BeMg3Te4 (Cm)

This crystal was derived from BeCd3Te4 (Cm; itself made from CdTe by substitution) by replacing Cd by Mg.

We optimised the atoms and lattice with plane-wave r2SCAN in our DFT code, keeping the symmetry. We then ran the hybrid HSE06 (our DFT code) and r2SCAN+D4+SOC (our DFT code) on the result. For comparison we relaxed it with PBEsol (our DFT code).

Computing times, on virtual CPUs of a shared AMD EPYC server
Method | k-points | One run
r2SCAN (our DFT code) | 6×6×4 | 90 s on 1 CPU
PBEsol (our DFT code) | 6×6×4 | 55 s on 1 CPU
r2SCAN+D4+SOC (our DFT code) | 6×6×4 | 2 min on 8 CPUs
r2SCAN-L (VASP) | 6×6×4 | not given
HSE06 (our DFT code) | 4×4×2 | 64 s on 1 CPU
DD-r2SCANH+SOC (our DFT code) | 4×4×2 | 3.4 min on 6 CPUs
One run is the wall time to compute the 8-atom cell from scratch, at fixed geometry with those k-points, plus any analysis of its bands, orbitals and charges, which differs between methods. One run of DD-r2SCANH+SOC (our DFT code) leaves out the run for its permittivity.

Monoclinic, Cm (No. 8), with a = 14.717 Å, b = 4.390 Å, c = 7.722 Å, β = 99.4°
Be 2a (0.0001, 0, 0.997)
Mg 2a (0.4997, 0, 0.499), 2a (0.7449, 0, 0.238), 2a (0.2531, 0, 0.760)
Te 2a (0.3081, 0, 0.436), 2a (0.8309, 0, 0.945), 2a (0.0606, 0, 0.714), 2a (0.5525, 0, 0.160)

Mg has 4 Te at 2.75 to 2.85 Å; Be has 4 Te at 2.46 to 2.58 Å.

At 0 K, r2SCAN finds no imaginary vibration at the zone centre.

Band gap (eV): r2SCAN gives 2.85, HSE06 gives 3.13, PBEsol gives 2.23, r2SCAN+D4+SOC gives 2.62
Formation energy (eV/atom): r2SCAN gives −0.867, PBEsol gives −0.665
Volume per atom (Å³): r2SCAN gives 30.76, PBEsol gives 30.21
Mean static permittivity: r2SCAN gives 7.9, PBEsol gives 8.5
Bulk modulus (GPa): PBEsol gives 40
Harmonic-mean electron mass (m_e): PBEsol gives 0.188
Harmonic-mean hole mass (m_e): r2SCAN gives 0.46, PBEsol gives 0.39
Long-wavelength refractive index: r2SCAN gives 2.33, PBEsol gives 2.48
Shear modulus (GPa): PBEsol gives 15
Debye temperature from elasticity (K): PBEsol gives 206

In r2SCAN the valence edge is mainly Te p.